Relaxed structures: Ta4NbC5

In Ta4NbC5, one C atom in 15 (next to 6 Ta) was replaced by B or N. All runs used one cell of 30 atoms, in which the atoms and the lattice relaxed.

B substituting for C (next to 6 Ta) in Ta4NbC5 (C2/m), 1 in 15, relaxed in PBE (VASP):
{"group": "C2/m", "cell": {"a": 10.521, "b": 9.519, "c": 7.778, "beta": 119.51}, "sites": [["B", "2c", 0, 0, 0.5], ["C", "4h", 0, 0.3336, 0.5], ["C", "4i", 0.1004, 0.5, 0.8973], ["C", "4i", 0.2014, 0, 0.3018], ["C", "8j", 0.1011, 0.167, 0.899], ["C", "8j", 0.2013, 0.3337, 0.3017], ["Nb", "2a", 0, 0, 0], ["Nb", "4g", 0, 0.3337, 0], ["Ta", "4i", 0.0992, 0.5, 0.3981], ["Ta", "4i", 0.2028, 0, 0.8035], ["Ta", "8j", 0.0993, 0.1675, 0.3964], ["Ta", "8j", 0.2025, 0.3336, 0.8023]]}

N substituting for C (next to 6 Ta) in Ta4NbC5 (C2/m), 1 in 15, relaxed in PBE (VASP):
{"group": "C2/m", "cell": {"a": 10.511, "b": 9.496, "c": 7.757, "beta": 119.58}, "sites": [["C", "4h", 0, 0.3325, 0.5], ["C", "4i", 0.1012, 0.5, 0.899], ["C", "4i", 0.2012, 0, 0.303], ["C", "8j", 0.1014, 0.1657, 0.8974], ["C", "8j", 0.2018, 0.3338, 0.3029], ["N", "2c", 0, 0, 0.5], ["Nb", "2a", 0, 0, 0], ["Nb", "4g", 0, 0.3309, 0], ["Ta", "4i", 0.0978, 0.5, 0.3958], ["Ta", "4i", 0.2076, 0, 0.8067], ["Ta", "8j", 0.1006, 0.1699, 0.3937], ["Ta", "8j", 0.2031, 0.3327, 0.8015]]}
